Relaxed structures: Ga3P2Sb

In Ga3P2Sb, every Ga atom was replaced by B, Al or In. Each began in the structure of Ga3P2Sb, and the atoms and the lattice relaxed within its symmetry.

Ga3P2Sb (P3m1), relaxed in AM05 (SIESTA):
{"group": "P3m1", "cell": {"a": 4.034, "c": 9.909}, "sites": [["Ga", "1a", 0, 0, 0.6866], ["Ga", "1b", "1/3", "2/3", 0], ["Ga", "1c", "2/3", "1/3", 0.3116], ["P", "1b", "1/3", "2/3", 0.7596], ["P", "1c", "2/3", "1/3", 0.0735], ["Sb", "1a", 0, 0, 0.4188]]}

B3P2Sb (P3m1), relaxed in PBE (Quantum ESPRESSO):
{"group": "P3m1", "cell": {"a": 3.393, "c": 8.343}, "sites": [["B", "1a", 0, 0, 0.6904], ["B", "1b", "1/3", "2/3", 0.9996], ["B", "1c", "2/3", "1/3", 0.3064], ["P", "1b", "1/3", "2/3", 0.7634], ["P", "1c", "2/3", "1/3", 0.0754], ["Sb", "1a", 0, 0, 0.4148]]}

B3P2Sb (P3m1), relaxed in AM05 (SIESTA):
{"group": "P3m1", "cell": {"a": 3.389, "c": 8.336}, "sites": [["B", "1a", 0, 0, 0.6899], ["B", "1b", "1/3", "2/3", 0.9999], ["B", "1c", "2/3", "1/3", 0.3071], ["P", "1b", "1/3", "2/3", 0.7628], ["P", "1c", "2/3", "1/3", 0.075], ["Sb", "1a", 0, 0, 0.4153]]}

Al3P2Sb (P3m1), relaxed in AM05 (SIESTA):
{"group": "P3m1", "cell": {"a": 4.043, "c": 9.946}, "sites": [["Al", "1a", 0, 0, 0.6875], ["Al", "1b", "1/3", "2/3", 0.9998], ["Al", "1c", "2/3", "1/3", 0.3109], ["P", "1b", "1/3", "2/3", 0.7598], ["P", "1c", "2/3", "1/3", 0.0718], ["Sb", "1a", 0, 0, 0.4202]]}

In3P2Sb (P3m1), relaxed in AM05 (SIESTA):
{"group": "P3m1", "cell": {"a": 4.335, "c": 10.667}, "sites": [["In", "1a", 0, 0, 0.6849], ["In", "1b", "1/3", "2/3", 0.0002], ["In", "1c", "2/3", "1/3", 0.3132], ["P", "1b", "1/3", "2/3", 0.7586], ["P", "1c", "2/3", "1/3", 0.0734], ["Sb", "1a", 0, 0, 0.4197]]}

Al3P2Sb (P3m1), held on the lattice of Ga3P2Sb, relaxed in AM05 (SIESTA):
{"group": "P3m1", "cell": {"a": 4.034, "c": 9.909}, "sites": [["Al", "1a", 0, 0, 0.6877], ["Al", "1b", "1/3", "2/3", 0.9999], ["Al", "1c", "2/3", "1/3", 0.3108], ["P", "1b", "1/3", "2/3", 0.7596], ["P", "1c", "2/3", "1/3", 0.0715], ["Sb", "1a", 0, 0, 0.4203]]}
